Relaxed structures: Ta6WC7

One point defect at a time was put into Ta6WC7: C vacancy (site 2 of 4); H interstitial; B interstitial. The perfect cell has 42 atoms. Its lattice was held, and the atoms relaxed.

Ta6WC7 (started in P-1), relaxed in r2SCAN:
{"group": "C2/m", "cell": {"a": 9.952, "b": 4.441, "c": 7.039, "beta": 98.12}, "sites": [["C", "2b", 0, 0.5, 0], ["C", "4i", 0.0719, 0, 0.7147], ["C", "4i", 0.1424, 0.5, 0.4274], ["C", "4i", 0.2142, 0, 0.1429], ["Ta", "4i", 0.0702, 0.5, 0.7152], ["Ta", "4i", 0.1435, 0, 0.4264], ["Ta", "4i", 0.2145, 0.5, 0.1405], ["W", "2a", 0, 0, 0]]}

Ta6WC7 (started in P-1), relaxed in PBEsol (doubtful: it relaxed to a cell whose proportions differ from the given one's by over 8%):
{"group": "C2/m", "cell": {"a": 9.9, "b": 4.42, "c": 7.003, "beta": 98.11}, "sites": [["C", "2b", 0, 0.5, 0], ["C", "4i", 0.0717, 0, 0.7154], ["C", "4i", 0.1424, 0.5, 0.4275], ["C", "4i", 0.2136, 0, 0.1425], ["Ta", "4i", 0.0709, 0.5, 0.7148], ["Ta", "4i", 0.1432, 0, 0.4273], ["Ta", "4i", 0.2144, 0.5, 0.1414], ["W", "2a", 0, 0, 0]]}

A neutral C vacancy (site 2 of 4) in Ta6WC7 (P-1), 42-atom cell, relaxed in r2SCAN:
41
Lattice="-4.9759 6.6622 -0.0004 -4.9759 -6.6622 -0.0004 -0.9946 4.4415 6.968" pbc="T T T"
C -4.977 4.397 0
W -4.972 6.668 0.027
W -4.955 -2.06 0.068
W -5.006 2.058 0.054
Ta -2.95 -0.001 0.949
Ta -7.943 -2.225 0.977
C -2.987 -2.229 0.989
C -7.949 -0.005 0.989
Ta -7.941 2.214 0.964
C -3.002 2.218 0.983
C -5.974 -2.232 1.992
Ta -6.009 0.008 1.967
C -5.97 2.237 1.995
Ta -0.998 2.192 1.98
Ta -5.981 4.459 1.972
C -5.968 6.658 1.989
Ta -3.984 -2.276 2.958
Ta -8.942 0.012 2.966
C -8.96 2.222 2.973
Ta -3.959 2.254 2.959
C -3.989 4.439 2.982
Ta -6.94 -2.235 3.985
C -6.97 -0.002 3.985
Ta -6.952 2.232 3.989
C -1.998 2.221 3.984
C -6.966 4.443 3.982
Ta -6.917 6.664 4.015
C -4.97 -2.202 4.991
Ta -5.014 -0.006 5.022
C -4.982 2.209 4.997
Ta -4.986 4.415 4.964
C -4.993 6.674 4.99
Ta -5.021 8.926 4.988
Ta -7.975 4.453 5.947
C -7.942 2.22 5.969
Ta -2.988 2.226 5.979
C -2.975 4.441 5.979
C -7.947 6.666 5.964
Ta -2.994 6.651 5.988
C -5.976 0.05 6.958
C -5.974 4.439 6.957

A neutral C vacancy (site 2 of 4) in Ta6WC7 (P-1), 42-atom cell, relaxed in PBEsol (doubtful: it relaxed to a cell whose proportions differ from the given one's by over 8%):
41
Lattice="-4.9498 6.6298 -0.0009 -4.9498 -6.6298 -0.0009 -0.9887 4.4199 6.9333" pbc="T T T"
W -4.934 -2.104 0.038
W -9.89 0.009 0.017
W -4.98 2.093 0.046
C -4.95 4.386 0
Ta -2.938 0 0.939
Ta -7.901 -2.222 0.975
C -2.975 -2.212 0.985
C -7.913 -0.005 0.981
Ta -7.902 2.213 0.968
C -2.99 2.204 0.982
Ta -5.986 0.007 1.948
C -5.937 -2.214 1.978
C -5.934 2.219 1.983
Ta -1.003 2.192 1.978
Ta -5.956 4.43 1.972
C -5.939 6.626 1.974
Ta -3.967 -2.265 2.955
Ta -8.899 0.006 2.955
C -8.912 2.213 2.956
Ta -3.943 2.254 2.957
C -3.967 4.417 2.966
Ta -6.909 -2.218 3.966
C -6.927 -0.002 3.963
Ta -6.913 2.216 3.96
C -1.985 2.209 3.964
C -6.93 4.423 3.961
Ta -6.871 6.631 3.994
C -4.943 -2.192 4.967
Ta -4.984 -0.005 5.005
C -4.952 2.197 4.965
Ta -4.961 4.396 4.955
C -4.965 6.64 4.967
Ta -4.978 8.877 4.955
C -7.901 2.21 5.938
Ta -2.969 2.205 5.94
Ta -7.917 4.434 5.918
C -7.907 6.634 5.934
Ta -2.984 6.623 5.949
C -2.954 4.417 5.952
C -5.944 0.041 6.926
C -5.939 4.413 6.931

A neutral H interstitial in Ta6WC7 (P-1), 42-atom cell, relaxed in r2SCAN:
43
Lattice="-4.9759 6.6622 -0.0004 -4.9759 -6.6622 -0.0004 -0.9946 4.4415 6.968" pbc="T T T"
W -4.986 2.12 0.001
H -5.758 -3.736 0.259
Ta -7.928 -2.165 0.969
C -2.96 -2.194 0.986
C -7.948 0.032 0.978
Ta -2.934 0.059 0.994
Ta -7.901 2.215 0.995
C -2.964 2.264 0.983
C -5.939 -2.209 1.952
Ta -5.97 0.04 2.009
C -5.942 2.271 1.992
Ta -5.948 4.501 1.956
C -5.955 6.689 1.985
Ta -0.975 2.205 2.129
Ta -3.972 -2.185 2.948
Ta -8.919 0.041 2.927
C -3.96 0.038 2.965
C -8.933 2.254 2.983
Ta -3.972 2.251 2.963
C -3.967 4.476 2.965
Ta -6.947 -2.19 4.004
C -6.947 0.027 3.977
Ta -6.983 2.263 4.008
C -1.989 2.256 4.005
C -6.951 4.474 3.982
Ta -6.934 6.693 4.019
Ta -4.957 0.017 4.941
Ta -4.953 4.472 4.939
C -4.955 -2.177 4.976
C -4.959 2.244 4.977
Ta -9.957 2.293 4.989
C -4.979 6.706 4.958
Ta -3.093 6.648 5.883
C -7.906 2.236 5.979
Ta -2.956 2.3 5.968
Ta -7.997 4.472 5.973
C -2.962 4.481 5.971
C -7.955 6.703 5.969
C -5.913 0.021 6.952
W -5.842 2.531 6.954
W -10.922 4.446 6.962
C -5.959 4.532 6.958
C -5.946 8.855 6.964

A neutral H interstitial in Ta6WC7 (P-1), 42-atom cell, relaxed in PBEsol (doubtful: it relaxed to a cell whose proportions differ from the given one's by over 8%):
43
Lattice="-4.9498 6.6298 -0.0009 -4.9498 -6.6298 -0.0009 -0.9887 4.4199 6.9333" pbc="T T T"
H -5.769 -3.685 0.274
Ta -7.89 -2.158 0.97
C -2.948 -2.182 0.982
C -7.91 0.033 0.972
Ta -2.926 0.052 0.986
Ta -7.874 2.214 0.993
C -2.952 2.252 0.978
C -5.906 -2.197 1.939
Ta -5.934 0.04 1.988
C -5.911 2.256 1.977
Ta -5.92 4.469 1.958
C -5.92 6.653 1.968
Ta -0.973 2.194 2.102
Ta -3.95 -2.178 2.945
Ta -8.875 0.04 2.926
C -3.94 0.034 2.952
C -8.885 2.242 2.97
Ta -3.946 2.239 2.957
C -3.944 4.454 2.951
Ta -6.911 -2.181 3.973
C -6.907 0.024 3.951
Ta -6.934 2.246 3.976
C -1.972 2.244 3.986
C -6.913 4.452 3.96
Ta -6.903 6.663 3.98
Ta -4.929 0.021 4.921
Ta -4.925 4.453 4.921
C -4.952 6.671 4.934
C -4.93 -2.17 4.957
C -4.93 2.235 4.951
Ta -9.891 2.268 4.955
C -7.861 2.226 5.95
Ta -2.943 2.275 5.938
Ta -7.931 4.451 5.941
C -2.941 4.453 5.94
Ta -3.055 6.616 5.858
C -7.907 6.67 5.94
C -5.896 0.03 6.921
W -5.82 2.491 6.909
W -10.866 4.418 6.926
C -5.922 4.515 6.923
W -5.943 6.572 6.931
C -5.913 8.821 6.928

A neutral B interstitial in Ta6WC7 (P-1), 42-atom cell, relaxed in r2SCAN:
43
Lattice="-4.9759 6.6622 -0.0004 -4.9759 -6.6622 -0.0004 -0.9946 4.4415 6.968" pbc="T T T"
W -4.978 2.122 0.049
C -4.952 4.42 0.015
C -4.976 -4.532 0.05
W -4.826 -2.563 0.446
C -7.968 -0.044 0.999
Ta -3.008 0.027 0.999
Ta -7.878 2.166 0.988
C -2.985 2.203 1.015
Ta -2.994 4.386 1.002
C -2.909 -2.241 1.075
Ta -5.935 -0.019 1.994
C -5.924 2.198 1.971
Ta -5.956 4.444 1.967
C -5.975 6.628 2.002
C -6.005 -2.248 2.095
Ta -1.013 2.153 2.099
Ta -8.916 -0.008 2.956
C -3.98 0.001 3.007
C -8.977 2.201 2.989
Ta -3.972 2.211 3
C -3.959 4.426 2.972
Ta -3.957 -2.207 3.06
Ta -7.008 2.178 3.824
Ta -6.955 -2.212 4.02
C -6.96 -0.007 3.997
C -2.001 2.217 4.038
C -6.948 4.467 3.961
Ta -6.972 6.648 4.045
Ta -4.904 4.558 4.922
C -4.995 -2.232 5.008
Ta -4.994 -0.006 4.951
C -4.96 6.704 4.993
Ta -4.972 8.853 5.017
C -5.085 2.267 5.114
B -6.35 3.033 5.824
Ta -2.955 2.201 6.004
C -7.779 2.257 5.994
C -2.972 4.43 6.009
Ta -8.063 4.547 6.009
Ta -3.022 6.64 5.981
C -7.966 6.699 5.988
C -5.991 4.201 6.903
W -5.978 -2.118 6.961

A neutral B interstitial in Ta6WC7 (P-1), 42-atom cell, relaxed in PBEsol (doubtful: it relaxed to a cell whose proportions differ from the given one's by over 8%):
43
Lattice="-4.9498 6.6298 -0.0009 -4.9498 -6.6298 -0.0009 -0.9887 4.4199 6.9333" pbc="T T T"
W -4.955 -6.56 0.003
C -4.949 -4.518 0.049
W -4.946 2.136 0.036
C -4.925 4.397 0.014
W -4.807 -2.538 0.42
C -7.929 -0.041 0.998
Ta -2.988 0.012 1
Ta -7.848 2.159 0.991
C -2.979 2.187 1.007
Ta -2.966 4.372 1
C -2.897 -2.233 1.073
Ta -5.911 -0.026 1.984
C -5.889 2.179 1.951
Ta -5.919 4.409 1.97
C -5.944 6.592 1.992
C -5.965 -2.241 2.082
Ta -1.018 2.146 2.07
Ta -3.938 -2.203 3.044
Ta -8.882 -0.008 2.954
C -3.959 -0.001 2.994
C -8.933 2.189 2.971
Ta -3.951 2.199 2.994
C -3.933 4.403 2.954
Ta -6.968 2.162 3.803
C -6.911 4.44 3.949
C -6.922 -0.01 3.973
C -1.986 2.203 4.019
Ta -1.976 4.423 3.996
Ta -6.93 6.616 4.016
Ta -4.963 -0.003 4.939
Ta -4.864 4.536 4.896
C -4.976 -2.219 4.984
C -4.933 6.673 4.973
Ta -4.94 8.818 4.986
C -5.061 2.26 5.093
B -6.324 3.048 5.772
Ta -2.954 2.193 5.976
C -7.733 2.251 5.965
C -2.949 4.41 5.983
Ta -8.024 4.528 5.972
Ta -2.989 6.612 5.952
C -7.918 6.667 5.962
C -5.96 4.197 6.867
